Relaxed structures: SrAg2Te2

The crystal structure of SrAg2Te2 was changed from P-3m1 to C2/c or I4/mmm. The composition was held, and the atoms and the lattice relaxed within each structure's symmetry.

SrAg2Te2 (P-3m1), relaxed in HSE06 (our DFT code):
{"group": "P-3m1", "cell": {"a": 4.712, "c": 7.698}, "sites": [["Ag", "2d", "1/3", "2/3", 0.375], ["Sr", "1a", 0, 0, 0], ["Te", "2d", "1/3", "2/3", 0.7519]]}

SrAg2Te2 (P-3m1), relaxed in r2SCAN-L (VASP):
{"group": "P-3m1", "cell": {"a": 4.706, "c": 7.731}, "sites": [["Ag", "2d", "1/3", "2/3", 0.3809], ["Sr", "1a", 0, 0, 0], ["Te", "2d", "1/3", "2/3", 0.7548]]}

SrAg2Te2 (P-3m1), relaxed in r2SCAN+D3(BJ) (GPAW):
{"group": "P-3m1", "cell": {"a": 4.653, "c": 7.656}, "sites": [["Ag", "2d", "1/3", "2/3", 0.3785], ["Sr", "1a", 0, 0, 0], ["Te", "2d", "1/3", "2/3", 0.7525]]}

SrAg2Te2 (P-3m1), relaxed in HISS (our DFT code):
{"group": "P-3m1", "cell": {"a": 4.71, "c": 7.706}, "sites": [["Ag", "2d", "1/3", "2/3", 0.3756], ["Sr", "1a", 0, 0, 0], ["Te", "2d", "1/3", "2/3", 0.7518]]}

SrAg2Te2 (P-3m1), relaxed in rev-vdW-DF2 (CP2K):
{"group": "P-3m1", "cell": {"a": 4.721, "c": 7.677}, "sites": [["Ag", "2d", "1/3", "2/3", 0.3772], ["Sr", "1a", 0, 0, 0], ["Te", "2d", "1/3", "2/3", 0.7562]]}

SrAg2Te2 (C2/c), relaxed in PBEsol (our DFT code):
{"group": "C2/c", "cell": {"a": 5.033, "b": 17.628, "c": 6.771, "beta": 93.88}, "sites": [["Ag", "8f", 0.2389, 0.0696, 0.6415], ["Sr", "4e", 0, 0.3184, 0.75], ["Te", "4e", 0, 0.0627, 0.25], ["Te", "4e", 0, 0.302, 0.25]]}

SrAg2Te2 (C2/c), relaxed in r2SCAN (our DFT code):
{"group": "C2/c", "cell": {"a": 5.03, "b": 18.053, "c": 6.893, "beta": 92.82}, "sites": [["Ag", "8f", 0.2434, 0.0636, 0.6393], ["Sr", "4e", 0, 0.3141, 0.75], ["Te", "4e", 0, 0.0671, 0.25], ["Te", "4e", 0, 0.3079, 0.25]]}

SrAg2Te2 (C2/c), relaxed in r2SCAN-L (VASP):
{"group": "C2/c", "cell": {"a": 5.059, "b": 18.027, "c": 6.864, "beta": 91.96}, "sites": [["Ag", "8f", 0.2484, 0.0604, 0.6384], ["Sr", "4e", 0, 0.3118, 0.75], ["Te", "4e", 0, 0.0706, 0.25], ["Te", "4e", 0, 0.3091, 0.25]]}

SrAg2Te2 (C2/c), relaxed in HISS (our DFT code):
{"group": "C2/c", "cell": {"a": 5.061, "b": 17.884, "c": 7.016, "beta": 93.55}, "sites": [["Ag", "8f", 0.2347, 0.0652, 0.6328], ["Sr", "4e", 0, 0.3135, 0.75], ["Te", "4e", 0, 0.0666, 0.25], ["Te", "4e", 0, 0.3079, 0.25]]}

SrAg2Te2 (I4/mmm), relaxed in PBEsol (our DFT code):
{"group": "I4/mmm", "cell": {"a": 4.22, "c": 14.857}, "sites": [["Ag", "4d", 0, 0.5, 0.25], ["Sr", "2a", 0, 0, 0], ["Te", "4e", 0, 0, 0.381]]}

SrAg2Te2 (I4/mmm), relaxed in r2SCAN-L (VASP):
{"group": "I4/mmm", "cell": {"a": 4.278, "c": 15.313}, "sites": [["Ag", "4d", 0, 0.5, 0.25], ["Sr", "2a", 0, 0, 0], ["Te", "4e", 0, 0, 0.3814]]}

SrAg2Te2 (I4/mmm), relaxed in r2SCAN+D3(BJ) (GPAW):
{"group": "I4/mmm", "cell": {"a": 4.235, "c": 15.117}, "sites": [["Ag", "4d", 0, 0.5, 0.25], ["Sr", "2a", 0, 0, 0], ["Te", "4e", 0, 0, 0.3811]]}

SrAg2Te2 (I4/mmm), relaxed in HISS (our DFT code):
{"group": "I4/mmm", "cell": {"a": 4.301, "c": 15.146}, "sites": [["Ag", "4d", 0, 0.5, 0.25], ["Sr", "2a", 0, 0, 0], ["Te", "4e", 0, 0, 0.3795]]}

SrAg2Te2 (I4/mmm), relaxed in rev-vdW-DF2 (CP2K):
{"group": "I4/mmm", "cell": {"a": 4.267, "c": 15.354}, "sites": [["Ag", "4d", 0, 0.5, 0.25], ["Sr", "2a", 0, 0, 0], ["Te", "4e", 0, 0, 0.3827]]}
